Crystal record: CdZn7S6Te2 (P3m1)

The starting structure is that of ZnS (P6_3mc), with 1/8 of the Zn replaced by Cd and 1/4 of the S replaced by Te in one ordered arrangement.

PBEsol: plane-wave DFT (VASP), gave the structure
HSE06@PBE: hybrid DFT (GPAW), at the PBEsol geometry
PET-OMAD-S: machine-learned potential, relaxed for itself

Computing times, on virtual CPUs of a shared server
Method | k-points | One run
PBEsol (VASP) | 8×8×1 | not given
HSE06@PBE (GPAW) | 4×4×1 | 3.3 min on 4 CPUs
PET-OMAD-S | n/a | under 1 s on 1 CPU
One run is the wall time to compute the 16-atom cell from scratch, at fixed geometry with those k-points, plus any analysis of its bands, orbitals and charges, which differs between methods.

Spin-orbit coupling is left out of the properties listed below, though the crystal holds Te. The formation energy's elemental references include the S8 molecule.

Trigonal, P3m1 (No. 156), with a = 3.954 Å, c = 25.973 Å
S 1c (2/3, 1/3, 0.5853), 1b (1/3, 2/3, 0.3539), 1a (0, 0, 0.8367), 1a (0, 0, 0.4699), 1b (1/3, 2/3, 0.7201), 1c (2/3, 1/3, 0.0951)
Zn 1a (0, 0, 0.7470), 1a (0, 0, 0.1215), 1c (2/3, 1/3, 0.0066), 1b (1/3, 2/3, 0.8632), 1b (1/3, 2/3, 0.2652), 1a (0, 0, 0.3803), 1c (2/3, 1/3, 0.4961)
Cd 1b (1/3, 2/3, 0.6231)
Te 1b (1/3, 2/3, 0.9639), 1a (0, 0, 0.2223)

Cd has 4 S at 2.48 to 2.52 Å.

Method | Band gap (eV) | Formation energy (eV/atom) | Volume per atom (Å³) | Bulk modulus (GPa)
PBEsol | 0.11 | −0.626 | 21.98 | n/a
HSE06@PBE | 0.99 | n/a | n/a | n/a
PET-OMAD-S | n/a | −0.640 | 21.97 | 64

The PBEsol gap is so narrow that the bands may be crossed or inverted. The force field Stillinger-Weber disagrees on the bulk modulus, giving 100 GPa.

At 0 K, PET-OMAD-S finds no imaginary vibration in a supercell of 64 atoms.